Relaxed structures: RuB2

Films of RuB2 with (100) faces were cut to different thicknesses. Each has the bulk's composition, and bare surfaces. The in-plane lattice was held at the bulk's, and all atoms relaxed.

The (100) surface of RuB2 (Pmmn), 8.5 Å film, relaxed in r2SCAN:
18
Lattice="4.6405 0 0 0 4.0382 0 0 0 20.1246" pbc="T T F"
B 0.853 1.526 6.564
B 3.787 1.526 6.564
Ru 0 3.492 6.707
Ru 2.32 0.639 7.784
B 1.425 2.62 7.896
B 3.216 2.62 7.896
B 0.914 1.487 9.332
B 3.726 1.487 9.332
Ru 0 3.442 9.433
Ru 2.32 0.596 10.692
B 1.406 2.552 10.792
B 3.234 2.552 10.792
B 0.896 1.419 12.229
B 3.745 1.419 12.229
Ru 0 3.4 12.341
Ru 2.32 0.546 13.418
B 1.467 2.513 13.56
B 3.174 2.513 13.56
